Relaxed structures: RbCsAu4P2

In RbCsAu4P2, a fraction x of the P atoms was replaced by As. Every composition used one cell of 16 atoms with 4 of these sites, and the atoms and the lattice relaxed.

RbCsAu4P2 (F222), relaxed in r2SCAN (VASP):
{"group": "F222", "cell": {"a": 8.637, "b": 8.638, "c": 14.115}, "sites": [["Au", "16k", 0.1258, 0.1258, 0.376], ["Cs", "4d", 0.25, 0.25, 0.75], ["P", "4b", 0, 0, 0.5], ["P", "4c", 0.25, 0.25, 0.25], ["Rb", "4a", 0, 0, 0]]}

RbCsAu4P2 (F222), relaxed in PBEsol (VASP):
{"group": "F222", "cell": {"a": 8.386, "b": 8.388, "c": 14.357}, "sites": [["Au", "16k", 0.1256, 0.1256, 0.3757], ["Cs", "4d", 0.25, 0.25, 0.75], ["P", "4b", 0, 0, 0.5], ["P", "4c", 0.25, 0.25, 0.25], ["Rb", "4a", 0, 0, 0]]}

RbCsAu4P2 (F222), relaxed in r2SCAN+rVV10 (VASP):
{"group": "F222", "cell": {"a": 8.426, "b": 8.427, "c": 14.342}, "sites": [["Au", "16k", 0.1258, 0.1258, 0.376], ["Cs", "4d", 0.25, 0.25, 0.75], ["P", "4b", 0, 0, 0.5], ["P", "4c", 0.25, 0.25, 0.25], ["Rb", "4a", 0, 0, 0]]}

Rb2Cs2Au8AsP3 (C222), relaxed in PBEsol (VASP):
{"group": "C222", "cell": {"a": 8.36, "b": 14.645, "c": 8.366}, "sites": [["As", "2b", 0, 0.5, 0], ["Au", "8l", 0.1255, 0.3699, 0.8702], ["Au", "8l", 0.1262, 0.1236, 0.622], ["Cs", "4k", 0.25, 0.25, 0.2499], ["P", "2d", 0, 0, 0.5], ["P", "4k", 0.25, 0.25, 0.7395], ["Rb", "2a", 0, 0, 0], ["Rb", "2c", 0, 0.5, 0.5]]}

RbCsAu4AsP (F222), relaxed in r2SCAN (VASP):
{"group": "F222", "cell": {"a": 8.553, "b": 8.559, "c": 14.751}, "sites": [["As", "4b", 0, 0, 0.5], ["Au", "16k", 0.1264, 0.1264, 0.3708], ["Cs", "4d", 0.25, 0.25, 0.75], ["P", "4c", 0.25, 0.25, 0.25], ["Rb", "4a", 0, 0, 0]]}

RbCsAu4AsP (F222), relaxed in PBEsol (VASP):
{"group": "F222", "cell": {"a": 8.321, "b": 8.322, "c": 14.966}, "sites": [["As", "4b", 0, 0, 0.5], ["Au", "16k", 0.1258, 0.1258, 0.6295], ["Cs", "4c", 0.25, 0.25, 0.25], ["P", "4d", 0.25, 0.25, 0.75], ["Rb", "4a", 0, 0, 0]]}

RbCsAu4AsP (F222), relaxed in r2SCAN+rVV10 (VASP):
{"group": "F222", "cell": {"a": 8.352, "b": 8.363, "c": 14.953}, "sites": [["As", "4b", 0, 0, 0.5], ["Au", "16k", 0.126, 0.126, 0.6293], ["Cs", "4c", 0.25, 0.25, 0.25], ["P", "4d", 0.25, 0.25, 0.75], ["Rb", "4a", 0, 0, 0]]}

Rb2Cs2Au8As3P (C222), relaxed in PBEsol (VASP):
{"group": "C222", "cell": {"a": 8.292, "b": 15.264, "c": 8.29}, "sites": [["As", "2d", 0, 0, 0.5], ["As", "4k", 0.25, 0.25, 0.2381], ["Au", "8l", 0.1237, 0.1267, 0.3723], ["Au", "8l", 0.1253, 0.3807, 0.1215], ["Cs", "2a", 0, 0, 0], ["Cs", "2c", 0, 0.5, 0.5], ["P", "2b", 0, 0.5, 0], ["Rb", "4k", 0.25, 0.25, 0.7501]]}

RbCsAu4As2 (F222), relaxed in r2SCAN (VASP):
{"group": "F222", "cell": {"a": 8.467, "b": 8.478, "c": 15.388}, "sites": [["As", "4b", 0, 0, 0.5], ["As", "4c", 0.25, 0.25, 0.25], ["Au", "16k", 0.1257, 0.1257, 0.3757], ["Cs", "4d", 0.25, 0.25, 0.75], ["Rb", "4a", 0, 0, 0]]}

RbCsAu4As2 (F222), relaxed in PBEsol (VASP):
{"group": "F222", "cell": {"a": 8.258, "b": 8.262, "c": 15.575}, "sites": [["As", "4b", 0, 0, 0.5], ["As", "4c", 0.25, 0.25, 0.25], ["Au", "16k", 0.1254, 0.1254, 0.3755], ["Cs", "4d", 0.25, 0.25, 0.75], ["Rb", "4a", 0, 0, 0]]}

RbCsAu4As2 (started in F222), relaxed in r2SCAN+rVV10 (VASP):
{"group": "I-4m2", "cell": {"a": 5.858, "c": 15.567}, "sites": [["As", "2b", 0, 0, 0.5], ["As", "2d", 0, 0.5, 0.75], ["Au", "8i", 0, 0.2513, 0.6243], ["Cs", "2c", 0, 0.5, 0.25], ["Rb", "2a", 0, 0, 0]]}
